Relaxed structures: MgZn4SSe4

One point defect at a time was put into MgZn4SSe4: Se vacancy (site 1 of 4); Se vacancy (site 3 of 4). The perfect cell has 30 atoms. Its lattice was held, and the atoms relaxed.

MgZn4SSe4 (R3m), relaxed in r2SCAN:
{"group": "R3m", "cell": {"a": 4.0, "c": 49.244}, "sites": [["Mg", "3a", 0, 0, 0.2008], ["S", "3a", 0, 0, 0.951], ["Se", "3a", 0, 0, 0.1485], ["Se", "3a", 0, 0, 0.3486], ["Se", "3a", 0, 0, 0.554], ["Se", "3a", 0, 0, 0.7484], ["Zn", "3a", 0, 0, 0.3983], ["Zn", "3a", 0, 0, 0.6038], ["Zn", "3a", 0, 0, 0.7981], ["Zn", "3a", 0, 0, 0.9984]]}

A neutral Se vacancy (site 1 of 4) in MgZn4SSe4 (R3m), 30-atom cell, relaxed in r2SCAN:
29
Lattice="-5.9997 3.4639 0 0 -6.9278 0 1.9999 1.1546 16.4148" pbc="T T T"
Se 0.014 -4.61 0.724
Se -2 -1.172 0.715
Se -4.015 2.318 0.715
Zn 0.003 -4.617 3.213
Zn -2 -1.158 3.197
Zn -4.003 2.311 3.197
Se -3.994 -2.312 4.068
Se 0 -2.303 4.068
Se -2.005 1.152 4.059
Zn -3.999 -2.31 6.549
Zn 0 -2.308 6.549
Zn -2 1.154 6.543
Se -1.981 -3.476 7.431
Se -4.017 -0.01 7.431
Se -0.001 0.023 7.431
Mg -1.754 -3.606 10.06
Mg -4.244 -0.141 10.06
Mg 0 0.284 10.06
Se -1.999 -1.155 10.811
Se -4 2.31 10.811
Zn -0.001 -4.619 12.924
Zn -2 -1.155 13.27
Zn -4 2.309 13.27
S -4.031 -2.291 13.9
S 0 -2.346 13.9
S -1.97 1.172 13.9
Zn 1.973 -5.756 16.264
Zn 0.001 -2.342 16.264
Zn -1.975 1.169 16.264

A neutral Se vacancy (site 1 of 4) in MgZn4SSe4 (R3m), 30-atom cell, relaxed in PBEsol:
29
Lattice="-5.9657 3.4443 0 0 -6.8886 0 1.9886 1.1481 16.3502" pbc="T T T"
Se 0.013 -4.585 0.721
Se -1.989 -1.163 0.711
Se -3.991 2.304 0.711
Zn 0.003 -4.591 3.2
Zn -1.989 -1.151 3.184
Zn -3.98 2.298 3.184
Se -3.972 -2.299 4.046
Se 0 -2.29 4.046
Se -1.994 1.145 4.037
Zn -3.979 -2.295 6.518
Zn 0 -2.298 6.518
Zn -1.986 1.149 6.512
Se -1.973 -3.454 7.39
Se -3.991 -0.008 7.39
Se -0.001 0.018 7.39
Mg -1.703 -3.609 10.02
Mg -4.261 -0.164 10.02
Mg 0 0.33 10.02
Se -1.988 -1.148 10.759
Se -3.977 2.297 10.759
Zn -0.001 -4.593 12.99
Zn -1.989 -1.149 13.195
Zn -3.978 2.296 13.195
S -4.003 -2.281 13.849
S 0 -2.327 13.849
S -1.964 1.162 13.849
Zn 1.966 -5.726 16.203
Zn 0.001 -2.323 16.203
Zn -1.969 1.16 16.204

A neutral Se vacancy (site 3 of 4) in MgZn4SSe4 (R3m), 30-atom cell, relaxed in r2SCAN:
29
Lattice="-5.9997 3.4639 0 0 -6.9278 0 1.9999 1.1546 16.4148" pbc="T T T"
Zn -1.923 -3.494 0.033
Zn -3.987 0.082 0.033
Se -1.934 -1.116 0.737
Se 0.105 -4.628 0.944
Se -3.956 2.405 0.944
Zn -1.569 -0.906 3.085
Zn 0.366 -4.985 3.495
Zn -4.134 2.81 3.495
Se 0.089 -2.373 4.036
Se -2.01 1.264 4.036
Zn -4.247 -2.452 5.903
Zn -0.149 -2.381 6.479
Zn -2.137 1.062 6.479
Se -2.241 -3.492 7.161
Se -4.144 -0.195 7.161
Se -0.093 -0.054 7.257
Mg -2.081 -3.468 9.787
Mg -4.044 -0.068 9.787
Mg -0.022 -0.012 9.856
Se -0.066 -4.617 10.835
Se -4.031 2.251 10.835
Se -2.03 -1.172 10.852
Zn 0.004 -4.596 13.313
Zn -1.971 -1.138 13.332
Zn -3.979 2.302 13.313
S -3.976 -2.296 14.004
S 0.032 -2.308 14.078
S -1.983 1.181 14.078
Zn -3.886 -2.244 16.334

A neutral Se vacancy (site 3 of 4) in MgZn4SSe4 (R3m), 30-atom cell, relaxed in PBEsol:
29
Lattice="-5.9657 3.4443 0 0 -6.8886 0 1.9886 1.1481 16.3502" pbc="T T T"
Zn -1.909 -3.475 0.04
Zn -3.963 0.084 0.04
Se -1.92 -1.108 0.731
Se 0.107 -4.602 0.954
Se -3.932 2.393 0.954
Zn -1.554 -0.897 3.072
Zn 0.368 -4.959 3.485
Zn -4.11 2.798 3.485
Se 0.099 -2.367 4.017
Se -2.001 1.269 4.017
Zn -4.237 -2.446 5.83
Zn -0.159 -2.375 6.448
Zn -2.136 1.049 6.448
Se -2.253 -3.471 7.106
Se -4.132 -0.216 7.106
Se -0.094 -0.054 7.208
Mg -2.071 -3.444 9.735
Mg -4.018 -0.071 9.735
Mg -0.015 -0.009 9.809
Se -0.067 -4.585 10.811
Se -2.014 -1.163 10.829
Se -4.004 2.235 10.811
Zn 0.008 -4.568 13.275
Zn -1.955 -1.128 13.296
Zn -3.952 2.291 13.275
S -3.95 -2.281 13.956
S 0.035 -2.293 14.034
S -1.968 1.177 14.034
Zn -3.861 -2.229 16.274
